Nb2CrO6 (P42/mnm)

The starting structure is that of FeTa2O6 (P42/mnm), with Fe replaced by Cr, and Ta replaced by Nb.

VASP relaxed the atoms and the lattice in PBE+U, with PBE PAW potentials (O, Cr_pv, Nb_pv), a 520 eV cutoff, Gaussian smearing of 0.05 eV, U = 3.7 eV on Cr d and 5×5×3 k-points along the computed cell's own vectors. r2SCAN was run once at that geometry, with no U, from the same starting spins. Its potential for Cr has the 3p shell in the core. The spins are collinear and spin–orbit coupling is left out, so no moment has an orbital part. An atom's moment is the part within a sphere round it, so the atoms' moments needn't add up to the cell's. In a test, such moments on V to Ni lay typically 0.2 to 0.4 μB from measured ordered moments. In a test, a search of spin orders like the one below ended with antiparallel spins for three in four known antiferromagnets, and with parallel ones for seven in eight ferromagnets.

Computing times, on virtual CPUs of a shared server
Method | k-points | Work | Runs | Total CPU time
PBE+U (VASP) | 5×5×3 | 1 cell of 18 atoms, relaxed | 8 | 61 min
r2SCAN (VASP) | 5×5×3 | 1 cell of 18 atoms, fixed geometry | 1 | 16 min
A total includes any relaxation, mostly from another method's geometry, and further runs for band edges, spin states, other properties or references, whose cells and meshes can differ.

A machine-learned potential finds that the relaxed structure, once disturbed, distorts and gains about 9 meV per atom or more. In a metal, r2SCAN tends to overstate moments. The PBE+U formation energy is against the pure elements, each relaxed by the same method but with no U on Cr. It includes the fitted corrections of Wang et al. (2021) that the Materials Project uses: −0.687 eV for each O and −1.999 eV for each Cr. In a test on known compounds, such values lay typically 0.05 eV per atom from measured enthalpies, and over 0.18 in one case of ten. It doesn't show whether the crystal is stable against other compounds.

The crystal is tetragonal, P42/mnm (No. 136), with a = 4.781 Å, c = 9.272 Å. These and the sites are of the conventional cell, and the computed one has 18 atoms.

Element | Site | Position | Spin moment in PBE+U (μB) | Spin moment in r2SCAN (μB)
O | 4g | 0.3009, 0.6991, 0 | −0.03 | −0.03
O | 8j | 0.1969, 0.1969, 0.1685 | −0.02 | −0.02
Cr | 2a | 0, 0, 0 | 3.17 | 3.09
Nb | 4e | 0, 0, 0.3356 | 0.40 | 0.44

Net spin moment of the 18-atom cell: PBE+U gives 8.00 μB, r2SCAN gives 8.01 μB
Formation energy: PBE+U gives −2.805 eV/atom
Volume: PBE+U gives 11.77 Å³ per atom

In PBE+U the state given has parallel spins, and no gap or one of under 0.1 eV. Its spins started with sizes of 4 μB on Cr and 0.6 μB on Nb. The crystal was first relaxed from a start with parallel spins, and two other patterns of signs were then tried at that geometry. The first state is the one given. The nearest other had antiparallel spins that cancel, and lay 8 meV per atom of Cr or Nb above it. So small a difference leaves the true order open. The relaxation kept the symmetry of the atoms and their starting spins. Any distortions of under 0.02 Å were then averaged out.